Monoclinic RuNi4Al5 from first principles

The starting structure is that of NiAl (Pm-3m), with 1/5 of the Ni replaced by Ru in one ordered arrangement.

r2SCAN: meta-GGA DFT (our DFT code), gave the structure
HSE06: hybrid DFT (our DFT code), at the r2SCAN geometry
PBEsol: plane-wave DFT (our DFT code), relaxed for itself
SevenNet-l3i5: machine-learned potential, relaxed for itself

Computing times, on virtual CPUs of a shared AMD EPYC server
Method | k-points | One run
r2SCAN (our DFT code) | 9×9×7 | 2.6 min on 1 CPU
r2SCAN (VASP) | 9×9×7 | not given
PBEsol (our DFT code) | 9×9×7 | 91 s on 1 CPU
TM (VASP) | 9×9×7 | not given
r2SCAN+rVV10 (our DFT code) | 9×9×7 | 1.8 min on 1 CPU
HSE06 (our DFT code) | 9×9×7 | 72 s on 12 CPUs
HSE12s (our DFT code) | 9×9×7 | 2.1 min on 12 CPUs
SevenNet-l3i5 | n/a | under 1 s on 1 CPU
One run is the wall time to compute the 10-atom cell from scratch, at fixed geometry with those k-points, plus any analysis of its bands, orbitals and charges, which differs between methods.

The properties listed below are for a state with no moment on Ni. HSE06 tends to make a metal's bands too wide and its moments too large, so a GGA is often nearer to measurement. The density of states is a broadened average over interpolated bands, and can be 20% or more from the value at the Fermi level itself.

Formation energy (eV/atom): r2SCAN gives −0.691, PBEsol gives −0.668, SevenNet-l3i5 gives −0.701
Volume per atom (Å³): r2SCAN gives 12.09, PBEsol gives 12.07, SevenNet-l3i5 gives 12.43
Bulk modulus (GPa): PBEsol gives 181, SevenNet-l3i5 gives 173
Density of states at E_F (states/eV per atom): r2SCAN gives 0.47, HSE06 gives 0.32, PBEsol gives 0.49
Shear modulus (GPa): PBEsol gives 74, SevenNet-l3i5 gives 48
Debye temperature from elasticity (K): PBEsol gives 493, SevenNet-l3i5 gives 400
Highest phonon at Γ (cm⁻¹): PBEsol gives 385, SevenNet-l3i5 gives 366

It has no band gap in r2SCAN. It has none in HSE06 or HSE12s either.

At 0 K, PBEsol finds no imaginary vibration at the zone centre.

Monoclinic, C2/m (No. 12), with a = 12.329 Å, b = 4.071 Å, c = 5.016 Å, β = 106.1°
Al 4i (0.3974, 0, 0.105), 2c (0, 0, 1/2), 4i (0.2026, 0, 0.300)
Ni 4i (0.6022, 0, 0.392), 4i (0.1961, 0, 0.793)
Ru 2a (0, 0, 0)